Relaxed structures: TiNbCo4Al2

In TiNbCo4Al2, one Nb atom in 4 was replaced by Zr or Ta. All runs used one cell of 32 atoms, in which the atoms and the lattice relaxed.

TiNbCo4Al2 (P-4m2), relaxed in r2SCAN (our DFT code):
{"group": "P-4m2", "cell": {"a": 3.541, "c": 8.032}, "sites": [["Al", "2g", 0, 0.5, 0.7444], ["Co", "1b", 0.5, 0.5, 0], ["Co", "1c", 0.5, 0.5, 0.5], ["Co", "2g", 0, 0.5, 0.2498], ["Nb", "1a", 0, 0, 0], ["Ti", "1d", 0, 0, 0.5]]}

TiNbCo4Al2 (P-4m2), relaxed in PBEsol (our DFT code):
{"group": "P-4m2", "cell": {"a": 3.526, "c": 8.009}, "sites": [["Al", "2g", 0, 0.5, 0.7441], ["Co", "1b", 0.5, 0.5, 0], ["Co", "1c", 0.5, 0.5, 0.5], ["Co", "2g", 0, 0.5, 0.2494], ["Nb", "1a", 0, 0, 0], ["Ti", "1d", 0, 0, 0.5]]}

TiNbCo4Al2 (P-4m2), relaxed in SG4 (VASP):
{"group": "P-4m2", "cell": {"a": 3.526, "c": 8.014}, "sites": [["Al", "2g", 0, 0.5, 0.7443], ["Co", "1b", 0.5, 0.5, 0], ["Co", "1c", 0.5, 0.5, 0.5], ["Co", "2g", 0, 0.5, 0.2492], ["Nb", "1a", 0, 0, 0], ["Ti", "1d", 0, 0, 0.5]]}

TiNbCo4Al2 (P-4m2), relaxed in r2SCAN+rVV10 (our DFT code):
{"group": "P-4m2", "cell": {"a": 3.533, "c": 8.012}, "sites": [["Al", "2g", 0, 0.5, 0.7443], ["Co", "1b", 0.5, 0.5, 0], ["Co", "1c", 0.5, 0.5, 0.5], ["Co", "2g", 0, 0.5, 0.2498], ["Nb", "1a", 0, 0, 0], ["Ti", "1d", 0, 0, 0.5]]}

TiNbCo4Al2 (P-4m2), relaxed in HSE06 (our DFT code):
{"group": "P-4m2", "cell": {"a": 3.523, "c": 8.007}, "sites": [["Al", "2g", 0, 0.5, 0.7449], ["Co", "1b", 0.5, 0.5, 0], ["Co", "1c", 0.5, 0.5, 0.5], ["Co", "2g", 0, 0.5, 0.2495], ["Nb", "1a", 0, 0, 0], ["Ti", "1d", 0, 0, 0.5]]}

Zr substituting for Nb in TiNbCo4Al2 (P-4m2), 1 in 4, relaxed in r2SCAN (our DFT code):
{"group": "I-4m2", "cell": {"a": 7.089, "c": 16.173}, "sites": [["Al", "8i", 0, 0.2479, 0.3714], ["Al", "8i", 0, 0.2535, 0.8711], ["Co", "8g", 0.2445, 0.2445, 0.5], ["Co", "8h", 0.2496, 0.2504, 0.75], ["Co", "8i", 0, 0.2491, 0.6253], ["Co", "8i", 0, 0.2544, 0.1267], ["Nb", "2b", 0, 0, 0.5], ["Nb", "4f", 0, 0.5, 0.0006], ["Ti", "2c", 0, 0.5, 0.25], ["Ti", "2d", 0, 0.5, 0.75], ["Ti", "4e", 0, 0, 0.2486], ["Zr", "2a", 0, 0, 0]]}

Zr substituting for Nb in TiNbCo4Al2 (P-4m2), 1 in 4, relaxed in PBEsol (our DFT code):
{"group": "I-4m2", "cell": {"a": 7.057, "c": 16.123}, "sites": [["Al", "8i", 0, 0.2481, 0.3713], ["Al", "8i", 0, 0.2532, 0.8709], ["Co", "8g", 0.245, 0.245, 0.5], ["Co", "8h", 0.2496, 0.2504, 0.75], ["Co", "8i", 0, 0.2494, 0.625], ["Co", "8i", 0, 0.2543, 0.1267], ["Nb", "2b", 0, 0, 0.5], ["Nb", "4f", 0, 0.5, 0.0005], ["Ti", "2c", 0, 0.5, 0.25], ["Ti", "2d", 0, 0.5, 0.75], ["Ti", "4e", 0, 0, 0.2488], ["Zr", "2a", 0, 0, 0]]}

Zr substituting for Nb in TiNbCo4Al2 (P-4m2), 1 in 4, relaxed in SG4 (VASP):
{"group": "I-4m2", "cell": {"a": 7.058, "c": 16.132}, "sites": [["Al", "8i", 0, 0.2481, 0.3714], ["Al", "8i", 0, 0.2532, 0.871], ["Co", "8g", 0.245, 0.245, 0.5], ["Co", "8h", 0.2496, 0.2504, 0.75], ["Co", "8i", 0, 0.2493, 0.6249], ["Co", "8i", 0, 0.2543, 0.1266], ["Nb", "2b", 0, 0, 0.5], ["Nb", "4f", 0, 0.5, 0.0005], ["Ti", "2c", 0, 0.5, 0.25], ["Ti", "2d", 0, 0.5, 0.75], ["Ti", "4e", 0, 0, 0.2488], ["Zr", "2a", 0, 0, 0]]}

Zr substituting for Nb in TiNbCo4Al2 (P-4m2), 1 in 4, relaxed in r2SCAN+rVV10 (our DFT code):
{"group": "I-4m2", "cell": {"a": 7.072, "c": 16.13}, "sites": [["Al", "8i", 0, 0.248, 0.3713], ["Al", "8i", 0, 0.2534, 0.871], ["Co", "8g", 0.2446, 0.2446, 0.5], ["Co", "8h", 0.2496, 0.2504, 0.75], ["Co", "8i", 0, 0.2492, 0.6253], ["Co", "8i", 0, 0.2543, 0.1267], ["Nb", "2b", 0, 0, 0.5], ["Nb", "4f", 0, 0.5, 0.0006], ["Ti", "2c", 0, 0.5, 0.25], ["Ti", "2d", 0, 0.5, 0.75], ["Ti", "4e", 0, 0, 0.2486], ["Zr", "2a", 0, 0, 0]]}

Zr substituting for Nb in TiNbCo4Al2 (P-4m2), 1 in 4, relaxed in HSE06 (our DFT code):
{"group": "I-4m2", "cell": {"a": 7.048, "c": 16.14}, "sites": [["Al", "8i", 0, 0.2477, 0.3714], ["Al", "8i", 0, 0.2537, 0.871], ["Co", "8g", 0.2438, 0.2438, 0.5], ["Co", "8h", 0.2498, 0.2502, 0.25], ["Co", "8i", 0, 0.2496, 0.6251], ["Co", "8i", 0, 0.2539, 0.1263], ["Nb", "2b", 0, 0, 0.5], ["Nb", "4f", 0, 0.5, 0.0005], ["Ti", "2c", 0, 0.5, 0.25], ["Ti", "2d", 0, 0.5, 0.75], ["Ti", "4e", 0, 0, 0.2484], ["Zr", "2a", 0, 0, 0]]}

Ta substituting for Nb in TiNbCo4Al2 (P-4m2), 1 in 4, relaxed in r2SCAN (our DFT code):
{"group": "I-4m2", "cell": {"a": 7.081, "c": 16.064}, "sites": [["Al", "8i", 0, 0.2505, 0.8722], ["Al", "8i", 0, 0.2506, 0.3723], ["Co", "8g", 0.25, 0.25, 0.5], ["Co", "8h", 0.2498, 0.2502, 0.25], ["Co", "8i", 0, 0.2477, 0.1246], ["Co", "8i", 0, 0.2498, 0.6249], ["Nb", "2b", 0, 0, 0.5], ["Nb", "4f", 0, 0.5, 0.0001], ["Ta", "2a", 0, 0, 0], ["Ti", "2c", 0, 0.5, 0.25], ["Ti", "2d", 0, 0.5, 0.75], ["Ti", "4e", 0, 0, 0.2503]]}

Ta substituting for Nb in TiNbCo4Al2 (P-4m2), 1 in 4, relaxed in PBEsol (our DFT code):
{"group": "I-4m2", "cell": {"a": 7.051, "c": 16.02}, "sites": [["Al", "8i", 0, 0.2506, 0.872], ["Al", "8i", 0, 0.2506, 0.3722], ["Co", "8g", 0.2499, 0.2499, 0.5], ["Co", "8h", 0.2498, 0.2502, 0.25], ["Co", "8i", 0, 0.2481, 0.1245], ["Co", "8i", 0, 0.2497, 0.6247], ["Nb", "2b", 0, 0, 0.5], ["Nb", "4f", 0, 0.5, 0.0001], ["Ta", "2a", 0, 0, 0], ["Ti", "2c", 0, 0.5, 0.25], ["Ti", "2d", 0, 0.5, 0.75], ["Ti", "4e", 0, 0, 0.2503]]}

Ta substituting for Nb in TiNbCo4Al2 (P-4m2), 1 in 4, relaxed in SG4 (VASP):
{"group": "I-4m2", "cell": {"a": 7.052, "c": 16.032}, "sites": [["Al", "8i", 0, 0.2505, 0.3722], ["Al", "8i", 0, 0.2506, 0.872], ["Co", "8g", 0.2498, 0.2498, 0.5], ["Co", "8h", 0.2498, 0.2502, 0.25], ["Co", "8i", 0, 0.2484, 0.1244], ["Co", "8i", 0, 0.2497, 0.6246], ["Nb", "2b", 0, 0, 0.5], ["Nb", "4f", 0, 0.5, 0], ["Ta", "2a", 0, 0, 0], ["Ti", "2c", 0, 0.5, 0.25], ["Ti", "2d", 0, 0.5, 0.75], ["Ti", "4e", 0, 0, 0.2503]]}

Ta substituting for Nb in TiNbCo4Al2 (P-4m2), 1 in 4, relaxed in r2SCAN+rVV10 (our DFT code):
{"group": "I-4m2", "cell": {"a": 7.064, "c": 16.022}, "sites": [["Al", "8i", 0, 0.2505, 0.8722], ["Al", "8i", 0, 0.2506, 0.3723], ["Co", "8g", 0.25, 0.25, 0.5], ["Co", "8h", 0.2498, 0.2502, 0.25], ["Co", "8i", 0, 0.2478, 0.1246], ["Co", "8i", 0, 0.2498, 0.6249], ["Nb", "2b", 0, 0, 0.5], ["Nb", "4f", 0, 0.5, 0.0001], ["Ta", "2a", 0, 0, 0], ["Ti", "2c", 0, 0.5, 0.25], ["Ti", "2d", 0, 0.5, 0.75], ["Ti", "4e", 0, 0, 0.2503]]}

Ta substituting for Nb in TiNbCo4Al2 (P-4m2), 1 in 4, relaxed in HSE06 (our DFT code):
{"group": "I-4m2", "cell": {"a": 7.046, "c": 16.019}, "sites": [["Al", "8i", 0, 0.2507, 0.3725], ["Al", "8i", 0, 0.2514, 0.8724], ["Co", "8g", 0.2494, 0.2494, 0.5], ["Co", "8h", 0.2495, 0.2505, 0.25], ["Co", "8i", 0, 0.2451, 0.1245], ["Co", "8i", 0, 0.2509, 0.6248], ["Nb", "2b", 0, 0, 0.5], ["Nb", "4f", 0, 0.5, 0.0006], ["Ta", "2a", 0, 0, 0], ["Ti", "2c", 0, 0.5, 0.25], ["Ti", "2d", 0, 0.5, 0.75], ["Ti", "4e", 0, 0, 0.2506]]}
